Crystal record: Rb8Se3S (Pm-3m)

Rb8Se3S was built from Rb2Se (Fm-3m) by replacing 25% of the Se by S in an ordered pattern.

Quantum ESPRESSO relaxed the cell in PBE, with GBRV 1.5 ultrasoft PBE pseudopotentials, cutoffs of 40 Ry for the orbitals and 320 Ry for the density, and Gaussian smearing of 0.02 eV. That geometry also served for the hybrid HSE06@PBE (GPAW). A copy was also relaxed with the machine-learned potential PET-MAD-S 1.6+D3(BJ).

Computing times, on virtual CPUs of a shared server
Method | k-points | One run
PBE (Quantum ESPRESSO) | 4×4×4 | 3.1 min on 2 CPUs
HSE06@PBE (GPAW) | 2×2×2 | not given
PET-MAD-S 1.6+D3(BJ) | n/a | under 1 s on 1 CPU
One run is the wall time to compute the 12-atom cell from scratch, at fixed geometry with those k-points, plus any analysis of its bands, orbitals and charges, which differs between methods.

The formation energy's elemental references include the S8 molecule.

data_Rb8Se3S
_symmetry_space_group_name_H-M 'Pm-3m'
_symmetry_Int_Tables_number 221
_cell_length_a 8.044
_cell_length_b 8.044
_cell_length_c 8.044
_cell_angle_alpha 90
_cell_angle_beta 90
_cell_angle_gamma 90
loop_
_atom_site_label
_atom_site_fract_x
_atom_site_fract_y
_atom_site_fract_z
S1 0 0 0
Se1 0 0.5 0.5
Rb1 0.2467 0.2467 0.2467

Property | Method and value
Band gap (eV) | PBE gives 1.81, HSE06@PBE gives 2.65
Formation energy (eV/atom) | PBE gives −1.054, PET-MAD-S 1.6+D3(BJ) gives −1.286
Volume per atom (Å³) | PBE gives 43.38, PET-MAD-S 1.6+D3(BJ) gives 41.06
Mean static permittivity | PBE gives 6.5
Bulk modulus (GPa) | PBE gives 14, PET-MAD-S 1.6+D3(BJ) gives 16
Harmonic-mean electron mass (m_e) | PBE gives 0.323
Long-wavelength refractive index | PBE gives 1.82
Shear modulus (GPa) | PBE gives 7, PET-MAD-S 1.6+D3(BJ) gives 7

In PBE the gap is direct in this ordered cell; the valence edge is mainly Se p and S p.

At 0 K, PBE finds no imaginary vibration at the zone centre.